Magnetic moments of Cs2CoC2O6 (Fdd2)

The starting structure is that of K2CuC2O6 (Fdd2), with Cu replaced by Co, and K replaced by Cs.

VASP relaxed the atoms and the lattice in PBE+U, with PBE PAW potentials (C, O, Co, Cs_sv), a 520 eV cutoff, Gaussian smearing of 0.05 eV, U = 3.32 eV on Co d and 4×4×4 k-points along the computed cell's own vectors. r2SCAN was run once at that geometry, with no U, from the same starting spins. The spins are collinear and spin–orbit coupling is left out, so no moment has an orbital part. An atom's moment is the part within a sphere round it, so the atoms' moments needn't add up to the cell's. In a test, such moments on V to Ni lay typically 0.2 to 0.4 μB from measured ordered moments. In a test, a search of spin orders like the one below ended with antiparallel spins for three in four known antiferromagnets, and with parallel ones for seven in eight ferromagnets.

Computing times, on virtual CPUs of a shared server
Method | k-points | Work | Runs | Total CPU time
PBE+U (VASP) | 4×4×4 | 1 cell of 22 atoms, relaxed | 5 | 2.3 h
r2SCAN (VASP) | 4×4×4 | 1 cell of 22 atoms, fixed geometry | 1 | 56 min
A total includes any relaxation, mostly from another method's geometry, and further runs for band edges, spin states, other properties or references, whose cells and meshes can differ.

The atoms moved far, or the cell changed much in shape, as it relaxed. So its bonds may not be those of the starting structure. The PBE+U formation energy is against the pure elements, each relaxed by the same method but with no U on Co. It includes the fitted corrections of Wang et al. (2021) that the Materials Project uses: −0.687 eV for each O and −1.638 eV for each Co. In a test on known compounds, such values lay typically 0.05 eV per atom from measured enthalpies, and over 0.18 in one case of ten. It doesn't show whether the crystal is stable against other compounds.

The crystal is orthorhombic (Fdd2). Its 22-atom cell in POSCAR format:
Cs2CoC2O6
1.0
0 0 7.3269
-6.2272 0 -3.6635
0 -9.104 -3.6635
C O Co Cs
4 12 2 4
Direct
0.7744 0.2033 0.7404
0.8308 0.7967 0.2596
0.3211 0.2967 0.2404
0.784 0.7033 0.7596
0.9157 0.2201 0.8753
0.8203 0.7799 0.1247
0.4456 0.2799 0.3753
0.7904 0.7201 0.6247
0.8667 0.3383 0.6448
0.8836 0.6617 0.3552
0.2784 0.1617 0.1448
0.9719 0.8383 0.8552
0.5673 0.0688 0.7072
0.7912 0.9312 0.2928
0.2484 0.4312 0.2072
0.6101 0.5688 0.7928
0.975 0 0
0.725 0.5 0.5
0.1673 0.1639 0.5948
0.4086 0.8361 0.4052
0.7534 0.3361 0.0948
0.3225 0.6639 0.9052

Spin moments in μB, in the same order of atoms:
PBE+U: 0.00 0.00 0.00 0.00 0.04 0.04 −0.04 −0.04 −0.03 −0.03 0.03 0.03 0.00 0.00 0.00 0.00 2.68 −2.68 0.00 0.00 0.00 0.00
r2SCAN: 0.00 0.00 0.00 0.00 0.05 0.05 −0.05 −0.05 −0.04 −0.04 0.04 0.04 0.00 0.00 0.00 0.00 2.63 −2.63 0.00 0.00 0.00 0.00

Property | Method and value
Net spin moment of the 22-atom cell | PBE+U gives 0.00 μB, r2SCAN gives 0.00 μB
Formation energy | PBE+U gives −1.936 eV/atom
Volume | PBE+U gives 18.88 Å³ per atom

In PBE+U the state given has antiparallel spins that cancel, and a gap at the computed k-points. Its spins started with sizes of 4 μB on Co. The crystal was first relaxed from a start with parallel spins, and one other pattern of signs was then tried at that geometry. That lay 5 meV per atom of Co below the first state, so it was relaxed in its turn and is the one given. The first had parallel spins, with a net moment of 6.00 μB for this cell. So small a difference leaves the true order open. The relaxation kept the symmetry of the atoms and their starting spins. Any distortions of under 0.02 Å were then averaged out.